Relaxed structures from a DFT study of interstitial Co in MgO (Fm-3m)

They can include metastable forms and reference structures, such as a clean host or a free molecule. Learned potentials proposed many of the starting structures, and made any amorphous part.

A periodic cell (CoMg39O39, charge -1), relaxed in DD-RSH-CAM:
79
Lattice="-6.306 4.204 6.306 -6.306 -6.306 4.204 6.306 4.204 6.306" pbc="T T T"
O -2.111 -2.131 2.101
Mg -2.075 -0.036 2.071
O 0.048 -0.047 2.095
Co -3.161 1.852 3.141
Mg -4.199 -4.235 4.164
O -4.21 -2.126 4.217
Mg -2.118 -2.107 4.203
Mg -4.237 -0.037 4.23
Mg -0.007 -0.012 4.193
Mg 2.128 2.086 4.209
O -2.052 -0.094 4.259
O 0.121 2.11 4.253
O -4.47 1.957 4.454
Mg -1.739 2.353 4.56
Mg -6.239 -4.24 6.272
O -4.192 -4.214 6.294
O -6.288 -2.128 6.315
Mg -4.203 -2.117 6.304
O -2.125 -2.109 6.327
Mg -6.331 -0.029 6.299
O -4.203 -0.047 6.348
Mg -2.115 0 6.308
O -0.027 0.036 6.317
O 2.124 2.063 6.311
O -4.188 4.183 6.313
O 0.031 4.199 6.34
Mg 2.115 4.185 6.33
O 4.197 4.153 6.259
O -6.372 2.082 6.35
Mg -4.236 2.074 6.356
O -2.053 2.117 6.422
Mg 0.096 2.09 6.41
O -4.186 -2.117 8.414
Mg -2.108 -2.119 8.409
Mg -6.22 -2.045 8.409
Mg -8.42 -0.011 8.384
O -6.289 0.019 8.381
Mg -4.196 -0.006 8.386
O -2.097 -0.02 8.405
Mg 0.031 -0.038 8.404
Mg -6.324 2.093 8.395
O -4.194 2.099 8.391
Mg -2.079 2.086 8.43
O 0.01 2.067 8.436
Mg 2.116 2.072 8.431
O 2.061 4.078 8.373
Mg -4.197 4.199 8.392
O -2.101 4.201 8.423
Mg 0.018 4.185 8.428
O -8.222 -1.963 8.585
Mg -6.403 -0.006 10.412
O -4.256 0.004 10.392
O 0.062 -0.03 10.448
Mg -4.222 2.173 10.419
O -8.436 0.027 10.527
Mg -2.078 -0.037 10.451
O -6.34 2.079 10.466
O -2.121 2.072 10.49
Mg -0.01 2.065 10.521
O -0.053 4.142 10.512
O -4.2 4.224 10.46
Mg -2.11 4.161 10.523
O -2.115 6.279 10.511
Mg -0.067 6.274 10.533
Mg -8.402 -2.043 10.589
Mg -4.577 0.29 12.245
O -1.836 -0.143 12.353
O -4.398 2.253 12.421
Mg -8.436 0.003 12.619
O -6.43 0.007 12.563
Mg -6.398 2.182 12.6
Mg -4.207 4.195 12.593
O -2.116 4.16 12.607
Mg -2.113 6.279 12.619
Mg 0.009 8.383 12.593
Mg -2.142 1.934 12.652
Mg -4.159 1.938 14.665
O -6.325 2.081 14.695
O -4.188 4.172 14.691

A periodic cell (CoMg39O39, charge +2, net moment 3 μB), relaxed in HSE06:
79
Lattice="-6.306 4.204 6.306 -6.306 -6.306 4.204 6.306 4.204 6.306" pbc="T T T"
Mg -1.835 -0.246 1.839
O -2.082 -2.143 2.078
O 0.062 -0.012 2.072
Co -3.159 1.055 3.15
Mg -4.202 -4.213 4.19
O -4.216 -2.152 4.204
Mg -2.097 -2.13 4.195
O -2.058 -0.025 4.21
Mg 0.046 0.005 4.193
O -4.241 2.144 4.211
O 0.065 2.122 4.203
Mg 2.127 2.099 4.195
Mg -4.471 -0.263 4.438
Mg -1.827 2.363 4.437
Mg -6.263 -4.204 6.287
O -4.198 -4.211 6.294
Mg -4.19 -2.157 6.343
O -6.298 -2.102 6.294
O -2.112 -2.084 6.285
Mg -6.362 0.005 6.34
O -4.214 -0.005 6.329
Mg -2.099 0.012 6.324
O -0.004 0.027 6.287
O -6.304 2.102 6.287
Mg -4.201 2.113 6.317
O -2.084 2.121 6.332
O 2.121 2.11 6.306
Mg 0.064 2.108 6.355
O -8.389 -2.051 8.401
O -4.186 -2.098 8.399
Mg -2.094 -2.099 8.382
Mg -6.24 -2.047 8.391
Mg -8.421 0.005 8.393
O -6.3 0.004 8.393
Mg -4.182 0.004 8.391
O -2.095 0.004 8.392
Mg 0.002 0.003 8.392
Mg -6.24 2.056 8.393
O -4.185 2.105 8.385
Mg -2.093 2.105 8.401
O 0.011 2.107 8.416
Mg 2.107 2.066 8.401
Mg -4.181 4.214 8.385
O -2.1 4.21 8.402
Mg -0.036 4.203 8.395
O 2.07 4.176 8.376
Mg -6.358 0.002 10.446
Mg -4.194 2.163 10.441
O -10.491 -2.102 10.48
O -6.302 -2.095 10.498
Mg -4.201 -2.106 10.467
O -2.086 -2.113 10.451
O -8.414 0.009 10.495
O -4.211 0.011 10.452
Mg -2.098 -0.005 10.46
O -0.004 -0.021 10.499
Mg -0.061 2.036 10.497
O -6.301 2.108 10.49
O -2.116 2.09 10.5
O -4.196 4.217 10.491
Mg -2.116 4.201 10.489
O -0.055 4.192 10.51
O -2.1 6.307 10.486
Mg -0.036 6.315 10.493
Mg -8.411 -2.045 10.551
Mg -4.465 0.263 12.345
Mg -2.106 6.258 12.541
Mg -8.423 0.01 12.603
O -6.359 0.019 12.582
O -2.066 0.027 12.579
Mg -2.095 2.137 12.59
Mg -6.361 2.172 12.594
O -4.212 2.156 12.582
Mg -4.204 4.218 12.596
O -2.111 4.202 12.597
O -6.297 2.105 14.676
Mg -4.201 2.146 14.691
O -4.206 4.208 14.699
Mg -6.244 2.103 16.737

A periodic cell (CoMg39O39, charge +1, net moment 2 μB), relaxed in HSE06:
79
Lattice="-6.306 4.204 6.306 -6.306 -6.306 4.204 6.306 4.204 6.306" pbc="T T T"
Mg -1.889 -0.191 1.782
O -2.082 -2.116 2.096
O 0.038 -0.007 2.087
Co -2.866 0.771 3.466
Mg -4.216 -4.194 4.231
O -4.24 -2.122 4.246
Mg 0.073 -0.004 4.246
O -4.235 2.143 4.197
O 0.036 2.146 4.24
Mg 2.107 2.117 4.226
Mg -2.08 -2.148 4.251
Mg -4.552 -0.195 4.428
Mg -1.89 2.453 4.433
O -1.855 -0.22 4.463
Mg -6.314 -4.203 6.332
O -4.217 -4.205 6.33
O -6.319 -2.091 6.329
O -6.308 2.109 6.314
Mg -4.195 2.109 6.311
O 2.117 2.125 6.336
Mg -4.198 -2.135 6.362
O -2.109 -2.125 6.365
Mg -6.378 0.015 6.383
O -4.238 -0.003 6.356
Mg -2.081 0 6.391
O 0.043 0.026 6.37
O -2.083 2.147 6.358
Mg 0.047 2.11 6.376
O -4.199 -2.084 8.429
Mg -2.096 -2.098 8.407
O -8.39 -1.988 8.441
Mg -6.244 -2.026 8.428
Mg -8.42 0.034 8.438
O -6.302 0.021 8.434
Mg -4.192 0.019 8.43
O -2.098 0.02 8.426
Mg 0.012 0.016 8.431
Mg -6.253 2.081 8.437
O -4.188 2.113 8.413
Mg -2.102 2.125 8.43
O 0.004 2.126 8.45
Mg 2.108 2.125 8.443
Mg -4.199 4.214 8.417
O -2.113 4.225 8.432
Mg -0.026 4.224 8.421
O 2.066 4.24 8.404
O -2.085 -2.111 10.427
Mg -12.545 -2.096 10.456
O -10.492 -2.09 10.511
O -6.314 -2.085 10.526
Mg -4.214 -2.086 10.512
O -8.414 0.025 10.544
Mg -6.308 0.014 10.527
O -4.205 0.005 10.51
Mg -2.119 0.009 10.503
O -0.016 -0.011 10.531
Mg -0.074 2.045 10.532
O -6.259 2.076 10.527
Mg -4.198 2.115 10.517
O -2.123 2.102 10.523
O -4.2 4.219 10.528
Mg -2.136 4.206 10.521
O -0.109 4.198 10.549
O -2.112 6.304 10.521
Mg -0.023 6.33 10.512
Mg -8.412 -2.021 10.59
O -6.324 0.013 12.626
O -2.125 0.035 12.6
Mg -4.285 0.089 12.554
Mg -6.314 2.131 12.627
O -4.204 2.13 12.625
Mg -2.118 2.129 12.617
O -2.124 4.211 12.634
Mg -2.11 6.26 12.563
Mg -8.415 0.014 12.65
Mg -4.205 4.219 12.65
O -6.293 2.116 14.718
Mg -4.207 2.141 14.714
O -4.201 4.232 14.752

A periodic cell (CoMg39O39, charge +2, net moment 3 μB), relaxed in DD-RSH-CAM:
79
Lattice="-6.306 4.204 6.306 -6.306 -6.306 4.204 6.306 4.204 6.306" pbc="T T T"
Mg -1.813 -0.271 1.823
O -2.078 -2.147 2.076
O 0.062 -0.016 2.068
Co -3.156 1.056 3.126
Mg -4.203 -4.205 4.191
O -4.218 -2.147 4.209
Mg -2.095 -2.125 4.198
O -2.064 -0.02 4.215
Mg 0.04 0.003 4.195
O -4.238 2.139 4.214
O 0.06 2.124 4.207
Mg 2.122 2.094 4.198
Mg -4.477 -0.27 4.454
Mg -1.819 2.371 4.453
Mg -6.269 -4.199 6.284
O -4.2 -4.208 6.298
O -6.297 -2.099 6.296
O -2.112 -2.084 6.29
Mg -6.367 0.004 6.346
O -4.215 -0.007 6.334
Mg -2.101 0.012 6.322
O -0.004 0.024 6.29
O -6.307 2.101 6.289
Mg -4.204 2.115 6.312
O -2.084 2.124 6.333
O 2.117 2.103 6.306
Mg -4.189 -2.163 6.354
Mg 0.067 2.106 6.362
O -8.384 -2.055 8.404
O -4.186 -2.098 8.405
Mg -2.096 -2.099 8.389
Mg -6.232 -2.041 8.392
Mg -8.426 0.001 8.393
O -6.3 0.004 8.393
Mg -4.177 0.004 8.391
O -2.096 0.003 8.394
Mg 0.001 0.004 8.392
Mg -6.231 2.048 8.391
O -4.184 2.106 8.382
Mg -2.091 2.107 8.394
O 0.012 2.102 8.414
Mg 2.108 2.07 8.401
Mg -4.183 4.219 8.383
O -2.098 4.215 8.4
Mg -0.03 4.199 8.392
O 2.057 4.165 8.372
Mg -6.368 0.003 10.439
Mg -4.188 2.173 10.431
O -10.491 -2.096 10.481
O -6.304 -2.093 10.495
Mg -4.203 -2.11 10.474
O -2.082 -2.117 10.455
O -8.415 0.013 10.495
O -4.216 0.014 10.452
Mg -2.101 -0.004 10.464
O -0.005 -0.018 10.495
Mg -0.066 2.031 10.495
O -6.299 2.108 10.49
O -2.113 2.092 10.493
O -4.198 4.216 10.488
Mg -2.112 4.2 10.485
O -0.05 4.188 10.513
O -2.098 6.304 10.488
Mg -0.03 6.317 10.496
Mg -8.412 -2.037 10.557
Mg -4.485 0.285 12.326
Mg -2.111 6.246 12.534
Mg -8.419 0.013 12.608
O -6.359 0.025 12.579
O -2.055 0.037 12.571
Mg -2.093 2.13 12.587
Mg -6.37 2.179 12.599
O -4.217 2.156 12.579
Mg -4.203 4.212 12.595
O -2.109 4.197 12.597
O -6.296 2.107 14.68
Mg -4.199 2.142 14.693
O -4.205 4.208 14.7
Mg -6.234 2.109 16.732

A periodic cell (CoMg39O39, charge +2, net moment 3 μB), relaxed in DD-RSH-CAM:
79
Lattice="-6.306 4.204 6.306 -6.306 -6.306 4.204 6.306 4.204 6.306" pbc="T T T"
O -2.06 -2.133 2.138
O 0.061 0.015 2.135
Mg -1.819 0.263 2.377
Mg -4.202 0.007 4.242
O -4.184 2.099 4.205
O 0 2.102 4.22
Mg 2.103 2.088 4.199
Mg -4.191 -4.27 4.281
O -4.215 -2.116 4.261
Mg -2.099 -2.097 4.252
O -2.083 0.015 4.26
Mg 0.068 -0.004 4.287
Mg -2.107 2.158 4.279
Mg -6.234 -4.153 6.321
O -4.184 -4.208 6.334
O -6.299 -2.106 6.322
Mg -4.18 -2.106 6.323
O -2.096 -2.106 6.322
Mg -6.233 -0.061 6.323
O -4.185 -0.004 6.311
Mg -2.094 -0.003 6.327
O 0.007 -0.007 6.341
O -6.242 2.079 6.304
Mg -4.183 2.108 6.313
O -2.099 2.104 6.328
Mg -0.033 2.089 6.321
O 2.059 2.055 6.296
Mg -6.263 4.201 6.315
O -4.197 4.192 6.328
Mg -2.113 4.208 6.331
Co 3.149 3.149 7.361
O -8.417 -2.096 8.424
Mg -6.368 -2.108 8.37
O -4.217 -2.094 8.385
Mg -2.099 -2.113 8.393
Mg -0.063 -0.075 8.423
Mg -8.401 -0.031 8.432
O -6.297 -0.003 8.42
O -2.113 -0.017 8.424
Mg -4.189 0.06 8.363
Mg -6.265 2.099 8.429
O -4.198 2.107 8.417
Mg -2.113 2.091 8.414
O -0.051 2.08 8.442
Mg -4.184 4.191 8.433
O -2.099 4.195 8.416
Mg -0.033 4.208 8.423
O 2.064 4.238 8.441
Mg 1.827 1.824 8.688
Mg -4.486 -1.825 10.262
O -6.36 -2.087 10.507
O -2.053 -2.073 10.499
O -8.422 0.011 10.525
O -4.219 0.049 10.505
Mg -2.094 0.024 10.516
O 0.009 -0.004 10.53
Mg -6.373 0.071 10.526
O -6.311 2.12 10.524
Mg -4.204 2.106 10.523
O -2.109 2.088 10.524
Mg -2.106 4.139 10.465
O -4.184 4.198 10.539
O 0.003 4.197 10.524
O -2.08 6.282 10.486
Mg 0.07 6.303 10.457
Mg -0.059 2.1 10.579
Mg -1.812 6.03 12.366
Mg -8.4 -0.005 12.624
O -6.298 -0.001 12.607
Mg -4.2 0.034 12.62
O -2.079 0.042 12.638
Mg -6.304 2.099 12.628
O -4.205 2.098 12.627
Mg -2.116 2.098 12.627
Mg -4.202 4.162 12.634
O -2.078 4.152 12.615
O -6.308 2.077 14.73
Mg -4.204 2.091 14.731
O -4.217 4.15 14.749

A periodic cell (CoMg39O39, atomic moments summing to 1 μB), relaxed in r2SCAN:
79
Lattice="-6.306 4.204 6.306 -6.306 -6.306 4.204 6.306 4.204 6.306" pbc="T T T"
O -2.108 -2.119 2.115
Mg -2.084 -0.037 2.095
O 0.025 -0.027 2.108
Co -3.154 1.976 3.161
Mg -4.203 -4.222 4.183
O -4.2 -2.114 4.211
Mg -2.105 -2.113 4.217
Mg -4.221 -0.037 4.22
Mg 0.027 -0.035 4.204
O 0.141 2.097 4.248
Mg 2.142 2.082 4.211
O -2.028 -0.073 4.275
O -4.43 2.066 4.417
Mg -1.704 2.208 4.593
Mg -6.234 -4.227 6.289
O -4.19 -4.217 6.299
O -6.285 -2.115 6.311
Mg -4.197 -2.113 6.305
O -2.117 -2.117 6.325
Mg -6.318 -0.013 6.297
O -4.202 -0.021 6.321
Mg -2.104 -0.025 6.331
O 0.001 0.012 6.319
O -6.352 2.086 6.343
O 2.134 2.068 6.318
Mg -6.302 4.184 6.303
O -4.195 4.193 6.316
O 0.003 4.19 6.309
Mg 2.116 4.167 6.287
O 4.202 4.175 6.291
Mg -4.223 2.09 6.365
O -2.056 2.101 6.44
Mg 0.112 2.084 6.421
Mg -2.112 4.236 6.362
O 2.033 4.128 8.345
Mg -6.244 -2.069 8.394
O -4.186 -2.116 8.403
Mg -2.104 -2.118 8.413
Mg -8.422 -0.012 8.389
O -6.31 0.001 8.377
Mg -4.2 -0.009 8.374
O -2.095 -0.021 8.406
Mg 0.017 -0.03 8.413
Mg -6.316 2.093 8.404
O -4.203 2.094 8.404
Mg -2.089 2.084 8.444
O 0.013 2.071 8.444
Mg 2.116 2.077 8.428
Mg -4.201 4.192 8.404
O -2.111 4.193 8.425
Mg -0.025 4.167 8.426
O -8.315 -2.051 8.493
Mg -6.414 -0.016 10.4
O -4.246 -0.013 10.378
O -8.439 0.004 10.505
Mg -2.081 -0.028 10.452
O 0.044 -0.024 10.475
O -6.309 2.064 10.498
Mg -4.204 2.129 10.456
O -2.109 2.08 10.503
Mg 0.002 2.072 10.524
O -4.194 4.196 10.492
Mg -2.106 4.174 10.519
O -0.027 4.171 10.514
O -2.114 6.283 10.52
Mg -0.073 6.287 10.528
Mg -4.595 0.083 12.226
O -1.881 -0.04 12.406
O -4.295 2.146 12.522
Mg -8.445 -0.006 12.615
O -6.443 -0.011 12.57
Mg -2.108 2.049 12.621
Mg -6.362 2.138 12.613
Mg -4.202 4.182 12.6
O -2.111 4.165 12.61
Mg -2.105 6.284 12.628
O -6.323 2.088 14.704
Mg -4.2 2.052 14.702
O -4.194 4.17 14.699
